Relaxed structures: SrSn3

In SrSn3, one Sr atom in 8 (site 1 of 2) was replaced by Y, Zr or Ba. All runs used one cell of 32 atoms, in which the atoms and the lattice relaxed.

SrSn3 (R-3m), relaxed in PBEsol:
{"group": "R-3m", "cell": {"a": 6.861, "c": 32.877}, "sites": [["Sn", "18h", 0.0103, 0.5051, 0.7093], ["Sn", "18h", 0.0382, 0.5191, 0.1227], ["Sr", "6c", 0, 0, 0.1313], ["Sr", "6c", 0, 0, 0.2914]]}

SrSn3 (R-3m), relaxed in r2SCAN (doubtful: the cells may differ in a second way, such as a distortion that only some of them made, so their differences needn't come from the stated change):
{"group": "R-3m", "cell": {"a": 6.905, "c": 34.727}, "sites": [["Sn", "18h", 0.025, 0.5125, 0.7148], ["Sn", "18h", 0.0414, 0.5207, 0.1182], ["Sr", "6c", 0, 0, 0.1393], ["Sr", "6c", 0, 0, 0.2987]]}

Y substituting for Sr (site 1 of 2) in SrSn3 (R-3m), 1 in 8, relaxed in PBEsol:
{"group": "R3m", "cell": {"a": 6.796, "c": 66.029}, "sites": [["Sn", "9b", 0.0142, 0.5071, 0.1456], ["Sn", "9b", 0.0196, 0.5098, 0.6441], ["Sn", "9b", 0.0295, 0.5148, 0.9384], ["Sn", "9b", 0.0371, 0.5185, 0.439], ["Sn", "9b", 0.1672, 0.3344, 0.1884], ["Sn", "9b", 0.1693, 0.3385, 0.6881], ["Sn", "9b", 0.1817, 0.3634, 0.8961], ["Sn", "9b", 0.1838, 0.3676, 0.3944], ["Sr", "3a", 0, 0, 0.0655], ["Sr", "3a", 0, 0, 0.1458], ["Sr", "3a", 0, 0, 0.3524], ["Sr", "3a", 0, 0, 0.4343], ["Sr", "3a", 0, 0, 0.5651], ["Sr", "3a", 0, 0, 0.646], ["Sr", "3a", 0, 0, 0.8542], ["Y", "3a", 0, 0, 0.9346]]}

Y substituting for Sr (site 1 of 2) in SrSn3 (R-3m), 1 in 8, relaxed in r2SCAN (doubtful: the cells may differ in a second way, such as a distortion that only some of them made, so their differences needn't come from the stated change):
{"group": "R3m", "cell": {"a": 6.854, "c": 69.255}, "sites": [["Sn", "9b", 0.0062, 0.5031, 0.1421], ["Sn", "9b", 0.0261, 0.5131, 0.6423], ["Sn", "9b", 0.0361, 0.518, 0.4386], ["Sn", "9b", 0.0362, 0.5181, 0.9411], ["Sn", "9b", 0.1787, 0.3573, 0.1893], ["Sn", "9b", 0.1827, 0.3654, 0.6934], ["Sn", "9b", 0.1833, 0.3666, 0.3948], ["Sn", "9b", 0.187, 0.374, 0.8912], ["Sr", "3a", 0, 0, 0.1474], ["Sr", "3a", 0, 0, 0.3506], ["Sr", "3a", 0, 0, 0.4325], ["Sr", "3a", 0, 0, 0.569], ["Sr", "3a", 0, 0, 0.6519], ["Sr", "3a", 0, 0, 0.8504], ["Sr", "3a", 0, 0, 0.9294], ["Y", "3a", 0, 0, 0.0703]]}

Zr substituting for Sr (site 1 of 2) in SrSn3 (R-3m), 1 in 8, relaxed in PBEsol:
{"group": "R3m", "cell": {"a": 6.77, "c": 65.744}, "sites": [["Sn", "9b", 0.0048, 0.5024, 0.6443], ["Sn", "9b", 0.0101, 0.505, 0.5654], ["Sn", "9b", 0.0178, 0.5089, 0.8543], ["Sn", "9b", 0.019, 0.5095, 0.1465], ["Sn", "9b", 0.0211, 0.5105, 0.9376], ["Sn", "9b", 0.038, 0.519, 0.4379], ["Sn", "9b", 0.1717, 0.3435, 0.6867], ["Sn", "9b", 0.1836, 0.3671, 0.3945], ["Sr", "3a", 0, 0, 0.0638], ["Sr", "3a", 0, 0, 0.1437], ["Sr", "3a", 0, 0, 0.3526], ["Sr", "3a", 0, 0, 0.4351], ["Sr", "3a", 0, 0, 0.562], ["Sr", "3a", 0, 0, 0.6453], ["Sr", "3a", 0, 0, 0.8541], ["Zr", "3a", 0, 0, 0.9413]]}

Zr substituting for Sr (site 1 of 2) in SrSn3 (R-3m), 1 in 8, relaxed in r2SCAN (doubtful: the cells may differ in a second way, such as a distortion that only some of them made, so their differences needn't come from the stated change):
{"group": "R3m", "cell": {"a": 6.942, "c": 66.716}, "sites": [["Sn", "9b", 0.0064, 0.5032, 0.3552], ["Sn", "9b", 0.0361, 0.5181, 0.648], ["Sn", "9b", 0.0446, 0.5223, 0.9385], ["Sn", "9b", 0.1807, 0.3613, 0.3957], ["Sn", "9b", 0.1839, 0.3678, 0.1854], ["Sn", "9b", 0.1841, 0.3682, 0.4813], ["Sn", "9b", 0.1867, 0.3733, 0.7644], ["Sn", "9b", 0.1908, 0.3816, 0.8973], ["Sr", "3a", 0, 0, 0.1444], ["Sr", "3a", 0, 0, 0.3548], ["Sr", "3a", 0, 0, 0.4403], ["Sr", "3a", 0, 0, 0.5651], ["Sr", "3a", 0, 0, 0.6455], ["Sr", "3a", 0, 0, 0.8607], ["Sr", "3a", 0, 0, 0.9366], ["Zr", "3a", 0, 0, 0.0554]]}

Ba substituting for Sr (site 1 of 2) in SrSn3 (R-3m), 1 in 8, relaxed in PBEsol:
{"group": "R3m", "cell": {"a": 6.915, "c": 65.549}, "sites": [["Ba", "3a", 0, 0, 0.9352], ["Sn", "9b", 0.0386, 0.5193, 0.4381], ["Sn", "9b", 0.0425, 0.5212, 0.9382], ["Sn", "9b", 0.1708, 0.3416, 0.4787], ["Sn", "9b", 0.1754, 0.3508, 0.9795], ["Sn", "9b", 0.1774, 0.3549, 0.6877], ["Sn", "9b", 0.1775, 0.355, 0.1875], ["Sn", "9b", 0.1877, 0.3754, 0.3947], ["Sn", "9b", 0.1883, 0.3766, 0.8939], ["Sr", "3a", 0, 0, 0.066], ["Sr", "3a", 0, 0, 0.1455], ["Sr", "3a", 0, 0, 0.3564], ["Sr", "3a", 0, 0, 0.4352], ["Sr", "3a", 0, 0, 0.566], ["Sr", "3a", 0, 0, 0.6456], ["Sr", "3a", 0, 0, 0.8551]]}

Ba substituting for Sr (site 1 of 2) in SrSn3 (R-3m), 1 in 8, relaxed in r2SCAN (doubtful: the cells may differ in a second way, such as a distortion that only some of them made, so their differences needn't come from the stated change):
{"group": "R3m", "cell": {"a": 7.072, "c": 66.301}, "sites": [["Ba", "3a", 0, 0, 0.9351], ["Sn", "9b", 0.0466, 0.5233, 0.4379], ["Sn", "9b", 0.0509, 0.5254, 0.9382], ["Sn", "9b", 0.1809, 0.3619, 0.4784], ["Sn", "9b", 0.1829, 0.3657, 0.9793], ["Sn", "9b", 0.1842, 0.3684, 0.1876], ["Sn", "9b", 0.1843, 0.3686, 0.6879], ["Sn", "9b", 0.1922, 0.3843, 0.3942], ["Sn", "9b", 0.1929, 0.3857, 0.8932], ["Sr", "3a", 0, 0, 0.0675], ["Sr", "3a", 0, 0, 0.1454], ["Sr", "3a", 0, 0, 0.3572], ["Sr", "3a", 0, 0, 0.4354], ["Sr", "3a", 0, 0, 0.5674], ["Sr", "3a", 0, 0, 0.6458], ["Sr", "3a", 0, 0, 0.8561]]}
